Relaxed structures: AlGeO3

Films of AlGeO3 with (11-20) faces were cut to different thicknesses. Each has the bulk's composition, and bare surfaces. Indices refer to the conventional cell of the ordered crystal (P-31m). The in-plane lattice was held at the bulk's, and all atoms relaxed.

AlGeO3 (P-31m), relaxed in r2SCAN+D3(BJ)-ATM (our DFT code):
{"group": "P-31m", "cell": {"a": 4.814, "c": 5.767}, "sites": [["Al", "2c", "1/3", "2/3", 0], ["Ge", "2e", 0, 0, 0.2919], ["O", "6k", 0, 0.345, 0.1803]]}

AlGeO3 (P-31m), relaxed in LDA (CP2K):
{"group": "P-31m", "cell": {"a": 4.778, "c": 5.693}, "sites": [["Al", "2c", "1/3", "2/3", 0], ["Ge", "2e", 0, 0, 0.2925], ["O", "6k", 0, 0.3452, 0.1819]]}

The (11-20) surface of AlGeO3 (P-31m), 4.8 Å film, relaxed in r2SCAN (our DFT code):
20
Lattice="5.7848 0 0 0 8.3509 0 0 0 17.0936" pbc="T T F"
O 0.596 0 6.412
O 0.883 2.724 6.426
O 0.883 5.627 6.426
Ge 1.347 4.175 7.188
Al 0.101 1.375 7.306
Al 0.101 6.976 7.306
Ge 3.833 4.175 7.635
O 4.68 0 8.145
O 4.684 2.724 8.171
O 4.684 5.627 8.171
O 1.101 1.452 8.923
O 1.105 4.175 8.949
O 1.101 6.899 8.923
Ge 1.952 0 9.459
Al 5.684 2.8 9.788
Al 5.684 5.55 9.788
Ge 4.438 0 9.906
O 4.902 1.451 10.668
O 5.189 4.175 10.681
O 4.902 6.9 10.668

The (11-20) surface of AlGeO3 (P-31m), 4.8 Å film, relaxed in PBEsol (our DFT code):
20
Lattice="5.7835 0 0 0 8.3807 0 0 0 17.0936" pbc="T T F"
O 0.55 0 6.39
O 0.869 2.727 6.395
O 0.869 5.653 6.395
Ge 1.309 4.19 7.168
Al 0.086 1.381 7.307
Al 0.086 7 7.307
Ge 3.828 4.19 7.611
O 4.657 0 8.151
O 4.681 2.729 8.178
O 4.681 5.651 8.178
O 1.103 1.461 8.915
O 1.127 4.19 8.943
O 1.103 6.92 8.915
Ge 1.956 0 9.482
Al 5.697 2.809 9.787
Al 5.697 5.571 9.787
Ge 4.475 0 9.926
O 4.915 1.463 10.698
O 5.233 4.19 10.704
O 4.915 6.918 10.698

The (11-20) surface of AlGeO3 (P-31m), 4.8 Å film, relaxed in r2SCAN+D3(BJ)-ATM (our DFT code):
20
Lattice="5.7667 0 0 0 8.3372 0 0 0 17.0936" pbc="T T F"
O 0.592 0 6.411
O 0.873 2.72 6.422
O 0.873 5.617 6.422
Ge 1.344 4.169 7.184
Al 0.096 1.373 7.306
Al 0.096 6.965 7.306
Ge 3.818 4.169 7.638
O 4.66 0 8.147
O 4.664 2.717 8.175
O 4.664 5.62 8.175
O 1.102 1.451 8.919
O 1.107 4.169 8.947
O 1.102 6.886 8.919
Ge 1.949 0 9.456
Al 5.671 2.796 9.788
Al 5.671 5.541 9.788
Ge 4.422 0 9.91
O 4.893 1.448 10.671
O 5.174 4.169 10.683
O 4.893 6.889 10.671

The (11-20) surface of AlGeO3 (P-31m), 4.8 Å film, relaxed in LDA (CP2K):
20
Lattice="5.6936 0 0 0 8.2754 0 0 0 17.0936" pbc="T T F"
O 0.582 0 6.416
O 0.885 2.699 6.448
O 0.885 5.576 6.448
Ge 1.324 4.138 7.199
Al 0.087 1.361 7.311
Al 0.087 6.914 7.311
Ge 3.76 4.138 7.647
O 4.601 0 8.149
O 4.597 2.695 8.175
O 4.597 5.58 8.175
O 1.096 1.442 8.919
O 1.093 4.138 8.945
O 1.096 6.833 8.919
Ge 1.934 0 9.446
Al 5.607 2.776 9.782
Al 5.607 5.499 9.782
Ge 4.37 0 9.895
O 4.809 1.438 10.646
O 4.809 6.837 10.646
O 5.112 4.138 10.678

The (11-20) surface of AlGeO3 (P-31m), 7.3 Å film, relaxed in r2SCAN (our DFT code):
30
Lattice="5.7848 0 0 0 8.3509 0 0 0 19.5129" pbc="T T F"
O 0.897 0 6.406
O 1.392 2.723 6.661
O 1.392 5.628 6.661
Al 0.41 1.364 7.313
Al 0.41 6.987 7.313
Ge 1.761 4.175 7.444
O 4.854 0 8.018
O 4.999 2.714 8.075
O 4.999 5.637 8.075
Ge 4.034 4.175 8.217
O 1.159 1.428 9.026
O 1.159 6.923 9.026
O 1.206 4.175 9.373
Ge 4.061 0 9.569
Al 0 2.629 9.756
Al 0 5.722 9.756
Ge 1.724 0 9.944
O 4.579 4.175 10.14
O 4.626 1.428 10.487
O 4.626 6.923 10.487
Ge 1.751 4.175 11.296
O 0.786 2.714 11.438
O 0.786 5.637 11.438
O 0.931 0 11.495
Ge 4.024 4.175 12.069
Al 5.375 1.364 12.2
Al 5.375 6.987 12.2
O 4.393 2.723 12.852
O 4.393 5.628 12.852
O 4.887 0 13.107

The (11-20) surface of AlGeO3 (P-31m), 7.3 Å film, relaxed in PBEsol (our DFT code):
30
Lattice="5.7835 0 0 0 8.3807 0 0 0 19.5129" pbc="T T F"
O 0.895 0 6.384
O 1.387 2.729 6.636
O 1.387 5.651 6.636
Al 0.407 1.364 7.307
Al 0.407 7.017 7.307
Ge 1.724 4.19 7.438
O 4.855 0 8.003
O 4.992 2.72 8.07
O 4.992 5.66 8.07
Ge 4.015 4.19 8.206
O 1.166 1.44 9.019
O 1.166 6.941 9.019
O 1.204 4.19 9.365
Ge 4.065 0 9.568
Al 0 2.644 9.756
Al 0 5.737 9.756
Ge 1.719 0 9.945
O 4.58 4.19 10.148
O 4.618 1.44 10.494
O 4.618 6.941 10.494
Ge 1.769 4.19 11.307
O 0.791 2.72 11.443
O 0.791 5.66 11.443
O 0.928 0 11.51
Ge 4.06 4.19 12.075
Al 5.376 1.364 12.206
Al 5.376 7.017 12.206
O 4.397 2.729 12.877
O 4.397 5.651 12.877
O 4.888 0 13.129

The (11-20) surface of AlGeO3 (P-31m), 7.3 Å film, relaxed in r2SCAN+D3(BJ)-ATM (our DFT code):
30
Lattice="5.7667 0 0 0 8.3372 0 0 0 19.5129" pbc="T T F"
O 0.9 0 6.407
O 1.387 2.717 6.658
O 1.387 5.62 6.658
Al 0.407 1.361 7.315
Al 0.407 6.976 7.315
Ge 1.755 4.169 7.442
O 4.837 0 8.017
O 4.98 2.707 8.076
O 4.98 5.63 8.076
Ge 4.016 4.169 8.221
O 1.159 1.427 9.026
O 1.159 6.91 9.026
O 1.203 4.169 9.373
Ge 4.046 0 9.568
Al 0 2.625 9.756
Al 0 5.712 9.756
Ge 1.72 0 9.945
O 4.564 4.169 10.14
O 4.608 1.427 10.487
O 4.608 6.91 10.487
Ge 1.751 4.169 11.292
O 0.787 2.707 11.437
O 0.787 5.63 11.437
O 0.93 0 11.496
Ge 4.012 4.169 12.071
Al 5.359 1.361 12.198
Al 5.359 6.976 12.198
O 4.38 2.717 12.855
O 4.38 5.62 12.855
O 4.867 0 13.106

The (11-20) surface of AlGeO3 (P-31m), 7.3 Å film, relaxed in HSE06 (our DFT code):
30
Lattice="5.7933 0 0 0 8.3434 0 0 0 19.5129" pbc="T T F"
O 0.886 0 6.406
O 1.389 2.723 6.673
O 1.389 5.621 6.673
Al 0.409 1.362 7.315
Al 0.409 6.982 7.315
Ge 1.768 4.172 7.45
O 4.854 0 8.026
O 5.006 2.713 8.079
O 5.006 5.63 8.079
Ge 4.045 4.172 8.226
O 1.157 1.424 9.026
O 1.157 6.92 9.026
O 1.209 4.172 9.374
Ge 4.07 0 9.574
Al 0 2.623 9.756
Al 0 5.72 9.756
Ge 1.723 0 9.939
O 4.584 4.172 10.139
O 4.637 1.424 10.487
O 4.637 6.92 10.487
Ge 1.749 4.172 11.287
O 0.787 2.713 11.433
O 0.787 5.63 11.433
O 0.939 0 11.487
Ge 4.025 4.172 12.063
Al 5.384 1.362 12.198
Al 5.384 6.982 12.198
O 4.405 2.723 12.84
O 4.405 5.621 12.84
O 4.907 0 13.107

The (11-20) surface of AlGeO3 (P-31m), 7.3 Å film, relaxed in LDA (CP2K):
30
Lattice="5.6936 0 0 0 8.2754 0 0 0 19.5129" pbc="T T F"
O 0.897 0 6.427
O 1.369 2.699 6.68
O 1.369 5.576 6.68
Al 0.394 1.346 7.329
Al 0.394 6.929 7.329
Ge 1.73 4.138 7.444
O 4.772 0 8.031
O 4.904 2.686 8.091
O 4.904 5.589 8.091
Ge 3.954 4.138 8.223
O 1.153 1.421 9.031
O 1.153 6.855 9.031
O 1.188 4.138 9.373
Ge 3.996 0 9.575
Al 0 2.614 9.756
Al 0 5.661 9.756
Ge 1.698 0 9.938
O 4.506 4.138 10.14
O 4.541 1.421 10.482
O 4.541 6.855 10.482
Ge 1.739 4.138 11.29
O 0.789 2.686 11.422
O 0.789 5.589 11.422
O 0.922 0 11.482
Ge 3.964 4.138 12.068
Al 5.3 1.346 12.184
Al 5.3 6.929 12.184
O 4.324 2.699 12.833
O 4.324 5.576 12.833
O 4.796 0 13.086

The (11-20) surface of AlGeO3 (P-31m), 9.7 Å film, relaxed in r2SCAN (our DFT code):
40
Lattice="5.7848 0 0 0 8.3509 0 0 0 21.9322" pbc="T T F"
O 0.887 0 6.407
O 1.346 2.71 6.603
O 1.346 5.641 6.603
Al 0.412 1.365 7.315
Al 0.412 6.986 7.315
Ge 1.686 4.175 7.386
O 4.898 0 8.055
O 4.98 2.69 8.135
O 4.98 5.661 8.135
Ge 4.018 4.175 8.171
O 1.249 1.406 9.038
O 1.249 6.944 9.038
O 1.138 4.175 9.135
Ge 4.224 0 9.649
Al 0.163 2.724 9.746
Al 0.163 5.627 9.746
Ge 1.863 0 9.925
O 4.605 4.175 10.269
O 4.844 1.423 10.528
O 4.844 6.928 10.528
O 0.941 2.752 11.404
O 0.941 5.598 11.404
O 1.18 0 11.663
Ge 3.922 4.175 12.008
Al 5.622 1.452 12.186
Al 5.622 6.899 12.186
Ge 1.561 4.175 12.283
O 4.646 0 12.798
O 4.536 2.769 12.894
O 4.536 5.582 12.894
Ge 1.767 0 13.761
O 0.805 1.485 13.797
O 0.805 6.866 13.797
O 0.887 4.175 13.877
Ge 4.099 0 14.546
Al 5.373 2.81 14.617
Al 5.373 5.541 14.617
O 4.439 1.466 15.329
O 4.439 6.885 15.329
O 4.898 4.175 15.525

The (11-20) surface of AlGeO3 (P-31m), 9.7 Å film, relaxed in PBEsol (our DFT code):
40
Lattice="5.7835 0 0 0 8.3807 0 0 0 21.9322" pbc="T T F"
O 0.883 0 6.383
O 1.351 2.713 6.572
O 1.351 5.668 6.572
Al 0.411 1.368 7.305
Al 0.411 7.013 7.305
Ge 1.657 4.19 7.365
O 4.896 0 8.034
O 4.982 2.696 8.122
O 4.982 5.685 8.122
Ge 4.005 4.19 8.166
O 1.257 1.417 9.027
O 1.257 6.964 9.027
O 1.153 4.19 9.134
Ge 4.231 0 9.643
Al 0.162 2.736 9.74
Al 0.162 5.645 9.74
Ge 1.861 0 9.924
O 4.608 4.19 10.256
O 4.839 1.434 10.529
O 4.839 6.947 10.529
O 0.945 2.757 11.404
O 0.945 5.624 11.404
O 1.176 0 11.676
Ge 3.923 4.19 12.008
Al 5.621 1.454 12.192
Al 5.621 6.926 12.192
Ge 1.553 4.19 12.289
O 4.631 0 12.798
O 4.527 2.774 12.905
O 4.527 5.607 12.905
Ge 1.779 0 13.766
O 0.802 1.495 13.81
O 0.802 6.886 13.81
O 0.888 4.19 13.898
Ge 4.127 0 14.567
Al 5.372 2.822 14.627
Al 5.372 5.558 14.627
O 4.433 1.477 15.36
O 4.433 6.903 15.36
O 4.901 4.19 15.549

The (11-20) surface of AlGeO3 (P-31m), 9.7 Å film, relaxed in r2SCAN+D3(BJ)-ATM (our DFT code):
40
Lattice="5.7667 0 0 0 8.3372 0 0 0 21.9322" pbc="T T F"
O 0.889 0 6.41
O 1.345 2.705 6.605
O 1.345 5.632 6.605
Al 0.411 1.363 7.317
Al 0.411 6.974 7.317
Ge 1.685 4.169 7.39
O 4.882 0 8.056
O 4.964 2.684 8.138
O 4.964 5.653 8.138
Ge 4.004 4.169 8.179
O 1.25 1.405 9.041
O 1.25 6.932 9.041
O 1.14 4.169 9.139
Ge 4.21 0 9.649
Al 0.165 2.719 9.748
Al 0.165 5.618 9.748
Ge 1.86 0 9.928
O 4.587 4.169 10.267
O 4.827 1.422 10.528
O 4.827 6.915 10.528
O 0.94 2.747 11.405
O 0.94 5.591 11.405
O 1.179 0 11.665
Ge 3.907 4.169 12.004
Al 5.602 1.449 12.185
Al 5.602 6.888 12.185
Ge 1.557 4.169 12.283
O 4.627 0 12.793
O 4.517 2.764 12.892
O 4.517 5.574 12.892
Ge 1.763 0 13.753
O 0.803 1.485 13.794
O 0.803 6.853 13.794
O 0.885 4.169 13.877
Ge 4.081 0 14.543
Al 5.356 2.806 14.615
Al 5.356 5.531 14.615
O 4.421 1.464 15.327
O 4.421 6.873 15.327
O 4.877 4.169 15.522

The (11-20) surface of AlGeO3 (P-31m), 9.7 Å film, relaxed in HSE06 (our DFT code):
40
Lattice="5.7933 0 0 0 8.3434 0 0 0 21.9322" pbc="T T F"
O 0.882 0 6.413
O 1.347 2.708 6.617
O 1.347 5.635 6.617
Al 0.413 1.363 7.32
Al 0.413 6.981 7.32
Ge 1.686 4.172 7.397
O 4.902 0 8.063
O 4.987 2.691 8.14
O 4.987 5.652 8.14
Ge 4.026 4.172 8.184
O 1.247 1.402 9.045
O 1.247 6.941 9.045
O 1.133 4.172 9.137
Ge 4.234 0 9.654
Al 0.161 2.72 9.747
Al 0.161 5.624 9.747
Ge 1.864 0 9.926
O 4.598 4.172 10.271
O 4.854 1.419 10.53
O 4.854 6.925 10.53
O 0.939 2.753 11.402
O 0.939 5.591 11.402
O 1.195 0 11.662
Ge 3.929 4.172 12.007
Al 5.632 1.452 12.185
Al 5.632 6.891 12.185
Ge 1.559 4.172 12.279
O 4.66 0 12.795
O 4.547 2.769 12.887
O 4.547 5.574 12.887
Ge 1.767 0 13.749
O 0.806 1.48 13.792
O 0.806 6.863 13.792
O 0.891 4.172 13.869
Ge 4.108 0 14.535
Al 5.38 2.809 14.613
Al 5.38 5.534 14.613
O 4.446 1.463 15.315
O 4.446 6.88 15.315
O 4.911 4.172 15.519

The (11-20) surface of AlGeO3 (P-31m), 9.7 Å film, relaxed in LDA (CP2K):
40
Lattice="5.6936 0 0 0 8.2754 0 0 0 21.9322" pbc="T T F"
O 0.865 0 6.431
O 1.318 2.688 6.633
O 1.318 5.588 6.633
Al 0.384 1.35 7.338
Al 0.384 6.926 7.338
Ge 1.64 4.138 7.404
O 4.803 0 8.08
O 4.877 2.663 8.162
Ge 3.928 4.138 8.183
O 4.877 5.612 8.162
O 1.234 1.398 9.048
O 1.234 6.877 9.048
O 1.127 4.138 9.146
Ge 4.15 0 9.665
Al 0.152 2.705 9.757
Al 0.152 5.571 9.757
Ge 1.833 0 9.921
O 4.535 4.138 10.281
O 4.753 1.414 10.534
O 4.753 6.861 10.534
O 0.941 2.724 11.398
O 0.941 5.552 11.398
O 1.159 0 11.651
Ge 3.861 4.138 12.011
Al 5.542 1.433 12.175
Al 5.542 6.842 12.175
Ge 1.543 4.138 12.268
O 4.566 0 12.786
O 4.46 2.739 12.884
O 4.46 5.536 12.884
Ge 1.766 0 13.749
O 0.816 1.475 13.771
O 0.816 6.801 13.771
O 0.89 4.138 13.852
Ge 4.054 0 14.528
Al 5.309 2.788 14.594
Al 5.309 5.487 14.594
O 4.375 1.45 15.299
O 4.375 6.825 15.299
O 4.829 4.138 15.501
